Relaxed structures: Ca2BiSbO6

In Ca2BiSbO6, every Ca atom was replaced by Mg, Sr or Cd. Each began in the structure of Ca2BiSbO6, and the atoms and the lattice relaxed within its symmetry.

Ca2BiSbO6 (R-3), relaxed in HSE06 (VASP):
{"group": "R-3", "cell": {"a": 5.868, "c": 14.17}, "sites": [["Bi", "3a", 0, 0, 0], ["Ca", "6c", 0, 0, 0.276], ["O", "18f", 0.0324, 0.2879, 0.584], ["Sb", "3b", 0, 0, 0.5]]}

Ca2BiSbO6 (R-3), relaxed in r2SCAN (VASP):
{"group": "R-3", "cell": {"a": 5.886, "c": 14.129}, "sites": [["Bi", "3a", 0, 0, 0], ["Ca", "6c", 0, 0, 0.275], ["O", "18f", 0.0316, 0.2873, 0.5842], ["Sb", "3b", 0, 0, 0.5]]}

Ca2BiSbO6 (R-3), relaxed in LDA (GPAW):
{"group": "R-3", "cell": {"a": 5.805, "c": 13.948}, "sites": [["Bi", "3a", 0, 0, 0], ["Ca", "6c", 0, 0, 0.2766], ["O", "18f", 0.0286, 0.2864, 0.5849], ["Sb", "3b", 0, 0, 0.5]]}

Ca2BiSbO6 (R-3), relaxed in PBEsol+D3 (SIESTA):
{"group": "R-3", "cell": {"a": 5.891, "c": 14.198}, "sites": [["Bi", "3a", 0, 0, 0], ["Ca", "6c", 0, 0, 0.2779], ["O", "18f", 0.0249, 0.2872, 0.5859], ["Sb", "3b", 0, 0, 0.5]]}

Mg2BiSbO6 (R-3), relaxed in HSE06 (VASP):
{"group": "R-3", "cell": {"a": 5.506, "c": 14.34}, "sites": [["Bi", "3a", 0, 0, 0], ["Mg", "6c", 0, 0, 0.2967], ["O", "18f", 0.0169, 0.7257, 0.4134], ["Sb", "3b", 0, 0, 0.5]]}

Mg2BiSbO6 (R-3), relaxed in PBEsol (VASP):
{"group": "R-3", "cell": {"a": 5.523, "c": 14.392}, "sites": [["Bi", "3a", 0, 0, 0], ["Mg", "6c", 0, 0, 0.2968], ["O", "18f", 0.0167, 0.2916, 0.4128], ["Sb", "3b", 0, 0, 0.5]]}

Mg2BiSbO6 (R-3), relaxed in r2SCAN (VASP):
{"group": "R-3", "cell": {"a": 5.514, "c": 14.348}, "sites": [["Bi", "3a", 0, 0, 0], ["Mg", "6c", 0, 0, 0.2966], ["O", "18f", 0.0189, 0.2922, 0.4134], ["Sb", "3b", 0, 0, 0.5]]}

Sr2BiSbO6 (R-3), relaxed in HSE06 (VASP):
{"group": "R-3", "cell": {"a": 5.995, "c": 14.253}, "sites": [["Bi", "3a", 0, 0, 0], ["O", "18f", 0.0354, 0.4332, 0.2477], ["Sb", "3b", 0, 0, 0.5], ["Sr", "6c", 0, 0, 0.2595]]}

Sr2BiSbO6 (R-3), relaxed in PBEsol (VASP):
{"group": "R-3", "cell": {"a": 6.003, "c": 14.192}, "sites": [["Bi", "3a", 0, 0, 0], ["O", "18f", 0.0357, 0.4296, 0.2487], ["Sb", "3b", 0, 0, 0.5], ["Sr", "6c", 0, 0, 0.2602]]}

Cd2BiSbO6 (R-3), relaxed in HSE06 (VASP):
{"group": "R-3", "cell": {"a": 5.763, "c": 14.339}, "sites": [["Bi", "3a", 0, 0, 0], ["Cd", "6c", 0, 0, 0.2729], ["O", "18f", 0.0207, 0.2888, 0.5826], ["Sb", "3b", 0, 0, 0.5]]}

Cd2BiSbO6 (R-3), relaxed in PBEsol (VASP):
{"group": "R-3", "cell": {"a": 5.772, "c": 14.302}, "sites": [["Bi", "3a", 0, 0, 0], ["Cd", "6c", 0, 0, 0.2739], ["O", "18f", 0.0192, 0.73, 0.5835], ["Sb", "3b", 0, 0, 0.5]]}

Cd2BiSbO6 (R-3), relaxed in r2SCAN (VASP):
{"group": "R-3", "cell": {"a": 5.782, "c": 14.282}, "sites": [["Bi", "3a", 0, 0, 0], ["Cd", "6c", 0, 0, 0.2724], ["O", "18f", 0.0202, 0.2881, 0.5829], ["Sb", "3b", 0, 0, 0.5]]}

Cd2BiSbO6 (R-3), relaxed in LDA (GPAW):
{"group": "R-3", "cell": {"a": 5.694, "c": 14.091}, "sites": [["Bi", "3a", 0, 0, 0], ["Cd", "6c", 0, 0, 0.273], ["O", "18f", 0.0162, 0.2877, 0.5834], ["Sb", "3b", 0, 0, 0.5]]}

Cd2BiSbO6 (R-3), relaxed in PBEsol+D3 (SIESTA):
{"group": "R-3", "cell": {"a": 5.808, "c": 14.207}, "sites": [["Bi", "3a", 0, 0, 0], ["Cd", "6c", 0, 0, 0.2704], ["O", "18f", 0.0171, 0.29, 0.5844], ["Sb", "3b", 0, 0, 0.5]]}

Sr2BiSbO6 (R-3), held on the lattice of Ca2BiSbO6, relaxed in HSE06 (VASP):
{"group": "R-3", "cell": {"a": 5.868, "c": 14.17}, "sites": [["Bi", "3a", 0, 0, 0], ["O", "18f", 0.0323, 0.4308, 0.247], ["Sb", "3b", 0, 0, 0.5], ["Sr", "6c", 0, 0, 0.2566]]}

Sr2BiSbO6 (R-3), held on the lattice of Ca2BiSbO6, relaxed in PBEsol (VASP):
{"group": "R-3", "cell": {"a": 5.869, "c": 14.159}, "sites": [["Bi", "3a", 0, 0, 0], ["O", "18f", 0.0322, 0.4278, 0.2478], ["Sb", "3b", 0, 0, 0.5], ["Sr", "6c", 0, 0, 0.2574]]}

Sr2BiSbO6 (R-3), held on the lattice of Ca2BiSbO6, relaxed in r2SCAN (VASP):
{"group": "R-3", "cell": {"a": 5.886, "c": 14.13}, "sites": [["Bi", "3a", 0, 0, 0], ["O", "18f", 0.0329, 0.431, 0.2472], ["Sb", "3b", 0, 0, 0.5], ["Sr", "6c", 0, 0, 0.2561]]}
